Relaxed structures: Sr2HfRuO6

The amount of N in Sr2HfRuO6 was varied, by putting it in place of one O atom (6-fold site) in cells of 20 and 10 atoms. In each cell the atoms and the lattice relaxed.

N substituting for O (6-fold site) in Sr2HfRuO6 (I4/m), 8.33% N, spin-polarized, relaxed in PBEsol (VASP):
20
Lattice="0 5.6236 0 5.6236 0 0 0 0 -8.0278" pbc="T T T"
O 1.58 1.287 -8.006
O 4.336 1.58 -8.006
Ru 2.812 2.812 -7.989
O 1.287 4.044 -8.006
O 4.044 4.336 -8.006
Sr 2.812 0 -6.027
Sr 0 2.812 -6.027
O 2.812 2.812 -6.031
N 0 0 -5.926
Ru 0 0 -4.148
O 4.011 1.153 -4.01
O 1.153 1.612 -4.01
Hf 2.812 2.812 -3.989
O 4.47 4.011 -4.01
O 1.612 4.47 -4.01
O 0 0 -2.075
Sr 2.812 0 -2.023
Sr 0 2.812 -2.023
O 2.812 2.812 -1.967
Hf 0 0 -0.047

N substituting for O (6-fold site) in Sr2HfRuO6 (I4/m), 16.7% N, spin-polarized, relaxed in PBEsol (VASP):
10
Lattice="5.6253 0 0 0 5.6253 0 2.8127 -2.8127 4.0281" pbc="T T T"
O 1.65 1.207 0.019
O 4.418 1.65 0.019
O 1.207 3.975 0.019
O 3.975 4.418 0.019
Sr 2.813 0 1.999
O 2.813 2.813 1.971
Sr 5.625 2.813 1.999
N 5.625 0 2.126
Ru 5.625 0 3.937
Hf 2.813 2.813 4.004
